Relaxed structures: CoCu

A uniaxial stress strained CoCu along [11-20]. Positive strain is tensile. Indices refer to the conventional cell of the ordered crystal (R-3m). On the cubic axes of the simpler crystal in which Co and Cu aren't told apart, [11-20] is of the type <110>. The atoms and the rest of the lattice relaxed, so that the only stress is the imposed one.

CoCu (R-3m), spin-polarized, relaxed in PBE (VASP):
{"group": "R-3m", "cell": {"a": 2.496, "c": 12.718}, "sites": [["Co", "3b", 0, 0, 0.5], ["Cu", "3a", 0, 0, 0]]}

CoCu (R-3m), -1.5% uniaxial strain along [11-20], spin-polarized, relaxed in PBE (VASP):
{"group": "C2/m", "cell": {"a": 4.351, "b": 2.459, "c": 4.504, "beta": 109.35}, "sites": [["Co", "2b", 0, 0.5, 0], ["Cu", "2c", 0, 0, 0.5]]}

CoCu (R-3m), -0.75% uniaxial strain along [11-20], spin-polarized, relaxed in PBE (VASP):
{"group": "C2/m", "cell": {"a": 4.337, "b": 2.478, "c": 4.491, "beta": 109.06}, "sites": [["Co", "2b", 0, 0.5, 0], ["Cu", "2c", 0, 0, 0.5]]}

CoCu (R-3m), +0.75% uniaxial strain along [11-20], spin-polarized, relaxed in PBE (VASP):
{"group": "C2/m", "cell": {"a": 4.31, "b": 2.515, "c": 4.464, "beta": 108.47}, "sites": [["Co", "2c", 0, 0, 0.5], ["Cu", "2b", 0, 0.5, 0]]}

CoCu (R-3m), +1.5% uniaxial strain along [11-20], spin-polarized, relaxed in PBE (VASP):
{"group": "C2/m", "cell": {"a": 4.295, "b": 2.534, "c": 4.45, "beta": 108.15}, "sites": [["Co", "2c", 0, 0, 0.5], ["Cu", "2b", 0, 0.5, 0]]}

CoCu (R-3m), +1.5% uniaxial strain along [11-20], other dimensions held, spin-polarized, relaxed in PBE (VASP):
{"group": "C2/m", "cell": {"a": 4.323, "b": 2.534, "c": 4.478, "beta": 108.77}, "sites": [["Co", "2c", 0, 0, 0.5], ["Cu", "2b", 0, 0.5, 0]]}
